Relaxed structures: Cd3Zn2Se2Te3

Biaxial strain was applied to Cd3Zn2Se2Te3 in the (010) plane. Positive strain is tensile. Indices refer to the conventional cell of the ordered crystal (Imm2). The atoms and the rest of the lattice relaxed, so that the only stress is the imposed one.

Cd3Zn2Se2Te3 (Imm2), relaxed in HSE12+SOC (our DFT code):
{"group": "Imm2", "cell": {"a": 4.373, "b": 4.392, "c": 31.154}, "sites": [["Cd", "2b", 0, 0.5, 0.1847], ["Cd", "2b", 0, 0.5, 0.409], ["Cd", "2b", 0, 0.5, 0.7968], ["Se", "2a", 0, 0, 0.1361], ["Se", "2a", 0, 0, 0.5549], ["Te", "2a", 0, 0, 0.3531], ["Te", "2a", 0, 0, 0.741], ["Te", "2a", 0, 0, 0.9654], ["Zn", "2b", 0, 0.5, 0.0134], ["Zn", "2b", 0, 0.5, 0.5955]]}

Cd3Zn2Se2Te3 (Imm2), relaxed in LDA (CP2K):
{"group": "Imm2", "cell": {"a": 4.308, "b": 4.326, "c": 30.563}, "sites": [["Cd", "2b", 0, 0.5, 0.1841], ["Cd", "2b", 0, 0.5, 0.4096], ["Cd", "2b", 0, 0.5, 0.7967], ["Se", "2a", 0, 0, 0.1352], ["Se", "2a", 0, 0, 0.5551], ["Te", "2a", 0, 0, 0.3534], ["Te", "2a", 0, 0, 0.7406], ["Te", "2a", 0, 0, 0.9663], ["Zn", "2b", 0, 0.5, 0.014], ["Zn", "2b", 0, 0.5, 0.5951]]}

Cd3Zn2Se2Te3 (Imm2), -2% biaxial strain in the (010) plane, relaxed in HSE06 (our DFT code):
{"group": "Imm2", "cell": {"a": 4.294, "b": 4.479, "c": 30.572}, "sites": [["Cd", "2b", 0, 0.5, 0.1835], ["Cd", "2b", 0, 0.5, 0.4084], ["Cd", "2b", 0, 0.5, 0.7959], ["Se", "2a", 0, 0, 0.1364], ["Se", "2a", 0, 0, 0.5558], ["Te", "2a", 0, 0, 0.3539], ["Te", "2a", 0, 0, 0.7415], ["Te", "2a", 0, 0, 0.9666], ["Zn", "2b", 0, 0.5, 0.0132], ["Zn", "2b", 0, 0.5, 0.5948]]}

Cd3Zn2Se2Te3 (Imm2), -2% biaxial strain in the (010) plane, relaxed in PBEsol (our DFT code):
{"group": "Imm2", "cell": {"a": 4.248, "b": 4.437, "c": 30.169}, "sites": [["Cd", "2b", 0, 0.5, 0.183], ["Cd", "2b", 0, 0.5, 0.4087], ["Cd", "2b", 0, 0.5, 0.7958], ["Se", "2a", 0, 0, 0.1359], ["Se", "2a", 0, 0, 0.556], ["Te", "2a", 0, 0, 0.3542], ["Te", "2a", 0, 0, 0.7413], ["Te", "2a", 0, 0, 0.9672], ["Zn", "2b", 0, 0.5, 0.0135], ["Zn", "2b", 0, 0.5, 0.5945]]}

Cd3Zn2Se2Te3 (Imm2), -2% biaxial strain in the (010) plane, relaxed in r2SCAN (our DFT code):
{"group": "Imm2", "cell": {"a": 4.283, "b": 4.471, "c": 30.47}, "sites": [["Cd", "2a", 0, 0, 0.1827], ["Cd", "2a", 0, 0, 0.4089], ["Cd", "2a", 0, 0, 0.7957], ["Se", "2b", 0, 0.5, 0.1356], ["Se", "2b", 0, 0.5, 0.5561], ["Te", "2b", 0, 0.5, 0.3542], ["Te", "2b", 0, 0.5, 0.741], ["Te", "2b", 0, 0.5, 0.9675], ["Zn", "2a", 0, 0, 0.0138], ["Zn", "2a", 0, 0, 0.5945]]}

Cd3Zn2Se2Te3 (Imm2), -2% biaxial strain in the (010) plane, relaxed in HSE12+SOC (our DFT code):
{"group": "Imm2", "cell": {"a": 4.286, "b": 4.472, "c": 30.53}, "sites": [["Cd", "2a", 0, 0, 0.1835], ["Cd", "2a", 0, 0, 0.4084], ["Cd", "2a", 0, 0, 0.7958], ["Se", "2b", 0, 0.5, 0.1365], ["Se", "2b", 0, 0.5, 0.5558], ["Te", "2b", 0, 0.5, 0.3539], ["Te", "2b", 0, 0.5, 0.7415], ["Te", "2b", 0, 0.5, 0.9665], ["Zn", "2a", 0, 0, 0.0132], ["Zn", "2a", 0, 0, 0.5949]]}

Cd3Zn2Se2Te3 (Imm2), -2% biaxial strain in the (010) plane, relaxed in LDA (CP2K):
{"group": "Imm2", "cell": {"a": 4.222, "b": 4.409, "c": 29.952}, "sites": [["Cd", "2b", 0, 0.5, 0.1827], ["Cd", "2b", 0, 0.5, 0.4089], ["Cd", "2b", 0, 0.5, 0.7957], ["Se", "2a", 0, 0, 0.1356], ["Se", "2a", 0, 0, 0.5561], ["Te", "2a", 0, 0, 0.3542], ["Te", "2a", 0, 0, 0.7411], ["Te", "2a", 0, 0, 0.9675], ["Zn", "2b", 0, 0.5, 0.0137], ["Zn", "2b", 0, 0.5, 0.5944]]}

Cd3Zn2Se2Te3 (Imm2), -1% biaxial strain in the (010) plane, relaxed in HSE06 (our DFT code):
{"group": "Imm2", "cell": {"a": 4.338, "b": 4.438, "c": 30.883}, "sites": [["Cd", "2a", 0, 0, 0.1841], ["Cd", "2a", 0, 0, 0.4088], ["Cd", "2a", 0, 0, 0.7964], ["Se", "2b", 0, 0.5, 0.1362], ["Se", "2b", 0, 0.5, 0.5553], ["Te", "2b", 0, 0.5, 0.3535], ["Te", "2b", 0, 0.5, 0.7412], ["Te", "2b", 0, 0.5, 0.966], ["Zn", "2a", 0, 0, 0.0133], ["Zn", "2a", 0, 0, 0.5952]]}

Cd3Zn2Se2Te3 (Imm2), -1% biaxial strain in the (010) plane, relaxed in PBEsol (our DFT code):
{"group": "Imm2", "cell": {"a": 4.292, "b": 4.394, "c": 30.477}, "sites": [["Cd", "2a", 0, 0, 0.1837], ["Cd", "2a", 0, 0, 0.4091], ["Cd", "2a", 0, 0, 0.7963], ["Se", "2b", 0, 0.5, 0.1357], ["Se", "2b", 0, 0.5, 0.5554], ["Te", "2b", 0, 0.5, 0.3537], ["Te", "2b", 0, 0.5, 0.741], ["Te", "2b", 0, 0.5, 0.9666], ["Zn", "2a", 0, 0, 0.0136], ["Zn", "2a", 0, 0, 0.5949]]}

Cd3Zn2Se2Te3 (Imm2), -1% biaxial strain in the (010) plane, relaxed in r2SCAN (our DFT code):
{"group": "Imm2", "cell": {"a": 4.326, "b": 4.429, "c": 30.781}, "sites": [["Cd", "2a", 0, 0, 0.1834], ["Cd", "2a", 0, 0, 0.4093], ["Cd", "2a", 0, 0, 0.7962], ["Se", "2b", 0, 0.5, 0.1354], ["Se", "2b", 0, 0.5, 0.5556], ["Te", "2b", 0, 0.5, 0.3538], ["Te", "2b", 0, 0.5, 0.7408], ["Te", "2b", 0, 0.5, 0.9669], ["Zn", "2a", 0, 0, 0.0139], ["Zn", "2a", 0, 0, 0.5948]]}

Cd3Zn2Se2Te3 (Imm2), -1% biaxial strain in the (010) plane, relaxed in HSE12+SOC (our DFT code):
{"group": "Imm2", "cell": {"a": 4.33, "b": 4.431, "c": 30.842}, "sites": [["Cd", "2a", 0, 0, 0.1841], ["Cd", "2a", 0, 0, 0.4087], ["Cd", "2a", 0, 0, 0.7963], ["Se", "2b", 0, 0.5, 0.1363], ["Se", "2b", 0, 0.5, 0.5554], ["Te", "2b", 0, 0.5, 0.3535], ["Te", "2b", 0, 0.5, 0.7412], ["Te", "2b", 0, 0.5, 0.966], ["Zn", "2a", 0, 0, 0.0133], ["Zn", "2a", 0, 0, 0.5952]]}

Cd3Zn2Se2Te3 (Imm2), -1% biaxial strain in the (010) plane, relaxed in LDA (CP2K):
{"group": "Imm2", "cell": {"a": 4.265, "b": 4.366, "c": 30.258}, "sites": [["Cd", "2a", 0, 0, 0.1834], ["Cd", "2a", 0, 0, 0.4093], ["Cd", "2a", 0, 0, 0.7963], ["Se", "2b", 0, 0.5, 0.1354], ["Se", "2b", 0, 0.5, 0.5555], ["Te", "2b", 0, 0.5, 0.3538], ["Te", "2b", 0, 0.5, 0.7409], ["Te", "2b", 0, 0.5, 0.9669], ["Zn", "2a", 0, 0, 0.0139], ["Zn", "2a", 0, 0, 0.5948]]}

Cd3Zn2Se2Te3 (Imm2), +1% biaxial strain in the (010) plane, relaxed in HSE06 (our DFT code):
{"group": "Imm2", "cell": {"a": 4.364, "b": 4.426, "c": 31.507}, "sites": [["Cd", "2a", 0, 0, 0.2028], ["Cd", "2a", 0, 0, 0.5907], ["Cd", "2a", 0, 0, 0.8147], ["Se", "2b", 0, 0.5, 0.3641], ["Se", "2b", 0, 0.5, 0.9455], ["Te", "2b", 0, 0.5, 0.1472], ["Te", "2b", 0, 0.5, 0.535], ["Te", "2b", 0, 0.5, 0.7592], ["Zn", "2a", 0, 0, 0.4043], ["Zn", "2a", 0, 0, 0.9866]]}

Cd3Zn2Se2Te3 (Imm2), +1% biaxial strain in the (010) plane, relaxed in PBEsol (our DFT code):
{"group": "Imm2", "cell": {"a": 4.316, "b": 4.378, "c": 31.093}, "sites": [["Cd", "2a", 0, 0, 0.2028], ["Cd", "2a", 0, 0, 0.5903], ["Cd", "2a", 0, 0, 0.8151], ["Se", "2b", 0, 0.5, 0.3647], ["Se", "2b", 0, 0.5, 0.9454], ["Te", "2b", 0, 0.5, 0.147], ["Te", "2b", 0, 0.5, 0.5345], ["Te", "2b", 0, 0.5, 0.7594], ["Zn", "2a", 0, 0, 0.4045], ["Zn", "2a", 0, 0, 0.9862]]}

Cd3Zn2Se2Te3 (Imm2), +1% biaxial strain in the (010) plane, relaxed in r2SCAN (our DFT code):
{"group": "Imm2", "cell": {"a": 4.353, "b": 4.414, "c": 31.403}, "sites": [["Cd", "2a", 0, 0, 0.2029], ["Cd", "2a", 0, 0, 0.5901], ["Cd", "2a", 0, 0, 0.8154], ["Se", "2b", 0, 0.5, 0.365], ["Se", "2b", 0, 0.5, 0.9453], ["Te", "2b", 0, 0.5, 0.1469], ["Te", "2b", 0, 0.5, 0.5341], ["Te", "2b", 0, 0.5, 0.7596], ["Zn", "2a", 0, 0, 0.4047], ["Zn", "2a", 0, 0, 0.986]]}

Cd3Zn2Se2Te3 (Imm2), +1% biaxial strain in the (010) plane, relaxed in HSE12+SOC (our DFT code):
{"group": "Imm2", "cell": {"a": 4.356, "b": 4.417, "c": 31.465}, "sites": [["Cd", "2a", 0, 0, 0.2028], ["Cd", "2a", 0, 0, 0.5907], ["Cd", "2a", 0, 0, 0.8147], ["Se", "2b", 0, 0.5, 0.364], ["Se", "2b", 0, 0.5, 0.9455], ["Te", "2b", 0, 0.5, 0.1472], ["Te", "2b", 0, 0.5, 0.5351], ["Te", "2b", 0, 0.5, 0.7592], ["Zn", "2a", 0, 0, 0.4043], ["Zn", "2a", 0, 0, 0.9865]]}

Cd3Zn2Se2Te3 (Imm2), +1% biaxial strain in the (010) plane, relaxed in LDA (CP2K):
{"group": "Imm2", "cell": {"a": 4.288, "b": 4.351, "c": 30.869}, "sites": [["Cd", "2a", 0, 0, 0.2028], ["Cd", "2a", 0, 0, 0.5902], ["Cd", "2a", 0, 0, 0.8153], ["Se", "2b", 0, 0.5, 0.365], ["Se", "2b", 0, 0.5, 0.9454], ["Te", "2b", 0, 0.5, 0.147], ["Te", "2b", 0, 0.5, 0.5342], ["Te", "2b", 0, 0.5, 0.7596], ["Zn", "2a", 0, 0, 0.4046], ["Zn", "2a", 0, 0, 0.986]]}

Cd3Zn2Se2Te3 (Imm2), +2% biaxial strain in the (010) plane, relaxed in HSE06 (our DFT code):
{"group": "Imm2", "cell": {"a": 4.331, "b": 4.47, "c": 31.819}, "sites": [["Cd", "2a", 0, 0, 0.2024], ["Cd", "2a", 0, 0, 0.5905], ["Cd", "2a", 0, 0, 0.8142], ["Se", "2b", 0, 0.5, 0.3642], ["Se", "2b", 0, 0.5, 0.9458], ["Te", "2b", 0, 0.5, 0.1475], ["Te", "2b", 0, 0.5, 0.5355], ["Te", "2b", 0, 0.5, 0.7593], ["Zn", "2a", 0, 0, 0.4041], ["Zn", "2a", 0, 0, 0.9865]]}

Cd3Zn2Se2Te3 (Imm2), +2% biaxial strain in the (010) plane, relaxed in PBEsol (our DFT code):
{"group": "Imm2", "cell": {"a": 4.282, "b": 4.422, "c": 31.401}, "sites": [["Cd", "2b", 0, 0.5, 0.2024], ["Cd", "2b", 0, 0.5, 0.5901], ["Cd", "2b", 0, 0.5, 0.8145], ["Se", "2a", 0, 0, 0.3648], ["Se", "2a", 0, 0, 0.9458], ["Te", "2a", 0, 0, 0.1474], ["Te", "2a", 0, 0, 0.535], ["Te", "2a", 0, 0, 0.7596], ["Zn", "2b", 0, 0.5, 0.4043], ["Zn", "2b", 0, 0.5, 0.9862]]}

Cd3Zn2Se2Te3 (Imm2), +2% biaxial strain in the (010) plane, relaxed in r2SCAN (our DFT code):
{"group": "Imm2", "cell": {"a": 4.319, "b": 4.457, "c": 31.713}, "sites": [["Cd", "2a", 0, 0, 0.2025], ["Cd", "2a", 0, 0, 0.5899], ["Cd", "2a", 0, 0, 0.8149], ["Se", "2b", 0, 0.5, 0.3651], ["Se", "2b", 0, 0.5, 0.9456], ["Te", "2b", 0, 0.5, 0.1472], ["Te", "2b", 0, 0.5, 0.5346], ["Te", "2b", 0, 0.5, 0.7598], ["Zn", "2a", 0, 0, 0.4045], ["Zn", "2a", 0, 0, 0.986]]}

Cd3Zn2Se2Te3 (Imm2), +2% biaxial strain in the (010) plane, relaxed in HSE12+SOC (our DFT code):
{"group": "Imm2", "cell": {"a": 4.322, "b": 4.461, "c": 31.777}, "sites": [["Cd", "2b", 0, 0.5, 0.2024], ["Cd", "2b", 0, 0.5, 0.5905], ["Cd", "2b", 0, 0.5, 0.8142], ["Se", "2a", 0, 0, 0.3641], ["Se", "2a", 0, 0, 0.9458], ["Te", "2a", 0, 0, 0.1475], ["Te", "2a", 0, 0, 0.5355], ["Te", "2a", 0, 0, 0.7594], ["Zn", "2b", 0, 0.5, 0.4041], ["Zn", "2b", 0, 0.5, 0.9865]]}

Cd3Zn2Se2Te3 (Imm2), +2% biaxial strain in the (010) plane, relaxed in LDA (CP2K):
{"group": "Imm2", "cell": {"a": 4.253, "b": 4.394, "c": 31.174}, "sites": [["Cd", "2b", 0, 0.5, 0.2024], ["Cd", "2b", 0, 0.5, 0.5899], ["Cd", "2b", 0, 0.5, 0.8148], ["Se", "2a", 0, 0, 0.3651], ["Se", "2a", 0, 0, 0.9457], ["Te", "2a", 0, 0, 0.1473], ["Te", "2a", 0, 0, 0.5347], ["Te", "2a", 0, 0, 0.7598], ["Zn", "2b", 0, 0.5, 0.4043], ["Zn", "2b", 0, 0.5, 0.9859]]}

Cd3Zn2Se2Te3 (Imm2), +2% biaxial strain in the (010) plane, other dimensions held, relaxed in HSE06 (our DFT code):
{"group": "Imm2", "cell": {"a": 4.4, "b": 4.47, "c": 31.819}, "sites": [["Cd", "2a", 0, 0, 0.2027], ["Cd", "2a", 0, 0, 0.5908], ["Cd", "2a", 0, 0, 0.8145], ["Se", "2b", 0, 0.5, 0.3639], ["Se", "2b", 0, 0.5, 0.9455], ["Te", "2b", 0, 0.5, 0.1472], ["Te", "2b", 0, 0.5, 0.5352], ["Te", "2b", 0, 0.5, 0.7591], ["Zn", "2a", 0, 0, 0.4043], ["Zn", "2a", 0, 0, 0.9868]]}

Cd3Zn2Se2Te3 (Imm2), +2% biaxial strain in the (010) plane, other dimensions held, relaxed in PBEsol (our DFT code):
{"group": "Imm2", "cell": {"a": 4.354, "b": 4.422, "c": 31.401}, "sites": [["Cd", "2a", 0, 0, 0.2027], ["Cd", "2a", 0, 0, 0.5905], ["Cd", "2a", 0, 0, 0.8149], ["Se", "2b", 0, 0.5, 0.3644], ["Se", "2b", 0, 0.5, 0.9455], ["Te", "2b", 0, 0.5, 0.1471], ["Te", "2b", 0, 0.5, 0.5347], ["Te", "2b", 0, 0.5, 0.7593], ["Zn", "2a", 0, 0, 0.4045], ["Zn", "2a", 0, 0, 0.9865]]}

Cd3Zn2Se2Te3 (Imm2), +2% biaxial strain in the (010) plane, other dimensions held, relaxed in r2SCAN (our DFT code):
{"group": "Imm2", "cell": {"a": 4.39, "b": 4.457, "c": 31.713}, "sites": [["Cd", "2a", 0, 0, 0.2028], ["Cd", "2a", 0, 0, 0.5902], ["Cd", "2a", 0, 0, 0.8153], ["Se", "2b", 0, 0.5, 0.3648], ["Se", "2b", 0, 0.5, 0.9453], ["Te", "2b", 0, 0.5, 0.147], ["Te", "2b", 0, 0.5, 0.5343], ["Te", "2b", 0, 0.5, 0.7595], ["Zn", "2a", 0, 0, 0.4046], ["Zn", "2a", 0, 0, 0.9862]]}

Cd3Zn2Se2Te3 (Imm2), +2% biaxial strain in the (010) plane, other dimensions held, relaxed in HSE12+SOC (our DFT code):
{"group": "Imm2", "cell": {"a": 4.392, "b": 4.461, "c": 31.777}, "sites": [["Cd", "2b", 0, 0.5, 0.2028], ["Cd", "2b", 0, 0.5, 0.5908], ["Cd", "2b", 0, 0.5, 0.8145], ["Se", "2a", 0, 0, 0.3638], ["Se", "2a", 0, 0, 0.9455], ["Te", "2a", 0, 0, 0.1472], ["Te", "2a", 0, 0, 0.5352], ["Te", "2a", 0, 0, 0.7591], ["Zn", "2b", 0, 0.5, 0.4043], ["Zn", "2b", 0, 0.5, 0.9867]]}

Cd3Zn2Se2Te3 (Imm2), +2% biaxial strain in the (010) plane, other dimensions held, relaxed in LDA (CP2K):
{"group": "Imm2", "cell": {"a": 4.326, "b": 4.394, "c": 31.174}, "sites": [["Cd", "2a", 0, 0, 0.2028], ["Cd", "2a", 0, 0, 0.5903], ["Cd", "2a", 0, 0, 0.8151], ["Se", "2b", 0, 0.5, 0.3648], ["Se", "2b", 0, 0.5, 0.9454], ["Te", "2b", 0, 0.5, 0.147], ["Te", "2b", 0, 0.5, 0.5344], ["Te", "2b", 0, 0.5, 0.7595], ["Zn", "2a", 0, 0, 0.4045], ["Zn", "2a", 0, 0, 0.9862]]}
